Computed properties of HgSbSe2I (C2/m)

HgSbSe2I was built from CdSbSe2I (C2/m) by replacing Cd by Hg.

How was it computed?
We optimised the atoms and lattice with plane-wave HSE06 in VASP, keeping the symmetry. For comparison we relaxed it with r2SCAN (VASP) and PBEsol (VASP).

Computing times, on virtual CPUs of a shared AMD EPYC server
Method | k-points | One run
HSE06 (VASP) | 4×4×2 | 15 min on 16 CPUs
PBEsol (VASP) | 7×7×3 | 3.3 min on 2 CPUs
r2SCAN (VASP) | 7×7×3 | 5.1 min on 12 CPUs
One run is the wall time to compute the 10-atom cell from scratch, at fixed geometry with those k-points, plus any analysis of its bands, orbitals and charges, which differs between methods. Semilocal runs correct the energies, forces and stresses of HSE06 (VASP) for a coarse k-mesh, and a single run's time leaves them out.

A machine-learned potential finds that this structure, once disturbed, distorts and gains at least 15 meV per atom. Spin-orbit coupling is left out of the properties listed below, though the crystal holds Hg, I and Sb. The formation energy's elemental references include the I2 molecule. The HSE06 k-mesh is coarse, which can put its gap about 0.05 eV off.

What does the calculation predict?
Method | Band gap (eV) | Formation energy (eV/atom) | Volume per atom (Å³) | Harmonic-mean hole mass (m_e)
HSE06 | 1.81 | −0.310 | 31.67 | n/a
r2SCAN | 1.21 | −0.333 | 31.21 | n/a
PBEsol | 0.86 | −0.305 | 28.79 | 0.45

In HSE06 the gap is indirect; the valence edge is mainly Se p. The machine-learned potential SevenNet-0 has no result, as it relaxes the crystal to another structure.

Where are the atoms?
The crystal is monoclinic (C2/m). Its primitive cell in extended XYZ format, in Å:
10
Lattice="7.5055 -2.0862 0.0251 7.5055 2.0862 0.0251 -0.2176 0 10.1127" pbc="T T T"
Se 1.077 0 7.97
Se 13.716 0 2.193
Se 4.84 0 9.326
Se 9.953 0 0.837
Hg 0 0 0
Hg -0.109 0 5.056
Sb 4.313 0 1.673
Sb 10.481 0 8.49
I 5.42 0 5.647
I 9.373 0 4.516

Sb has 5 Se at 2.57 to 2.93 Å.